Rh2Cu2Zn3 (R-3m)

The starting structure is a calculated one from the Alexandria database (agm005557575).

The geometry is from r2SCAN (our DFT code, 500 eV cutoff) under symmetry constraints. Values from PBEsol (our DFT code), the machine-learned potential PET-OMat-S and the hybrid HSE06 (our DFT code) follow a separate relaxation.

Computing times, on virtual CPUs of a shared AMD EPYC server
Method | k-points | One run
r2SCAN (our DFT code) | 9×9×9 | 48 s on 1 CPU
r2SCAN (VASP) | 9×9×9 | not given
PBEsol (our DFT code) | 9×9×9 | 27 s on 1 CPU
r2SCAN (our DFT code, second run) | 9×9×9 | 26 s on 1 CPU
HSE06 (our DFT code) | 9×9×9 | 38 s on 8 CPUs
HSE03 (our DFT code) | 9×9×9 | 41 s on 8 CPUs
PET-OMat-S | n/a | under 1 s on 1 CPU
One run is the wall time to compute the 7-atom cell from scratch, at fixed geometry with those k-points, plus any analysis of its bands, orbitals and charges, which differs between methods.

HSE06 tends to make a metal's bands too wide and its moments too large, so a GGA is often nearer to measurement. The density of states is a broadened average over interpolated bands, and can be 20% or more from the value at the Fermi level itself.

The crystal is trigonal (R-3m). Its primitive cell in extended XYZ format, in Å:
7
Lattice="2.0747 3.5935 0 -2.0747 3.5935 0 0 -2.3956 6.0509" pbc="T T T"
Cu 0 0 2.543
Cu 0 4.791 3.508
Zn 0 0 0
Zn 0 2.396 1.745
Zn 0 2.396 4.306
Rh 0 0 5.159
Rh 0 4.791 0.891

Formation energy (eV/atom): r2SCAN gives −0.250, PBEsol gives −0.215, PET-OMat-S gives −0.219, HSE06 gives −0.312
Bulk modulus (GPa): PBEsol gives 172, PET-OMat-S gives 144, HSE06 gives 145
Density of states within 0.4 eV of E_F (states/eV per atom): r2SCAN gives 0.47, PBEsol gives 0.50, HSE06 gives 0.34
Shear modulus (GPa): PBEsol gives 48, PET-OMat-S gives 35, HSE06 gives 44

At 0 K, PBEsol finds no imaginary vibration at the zone centre.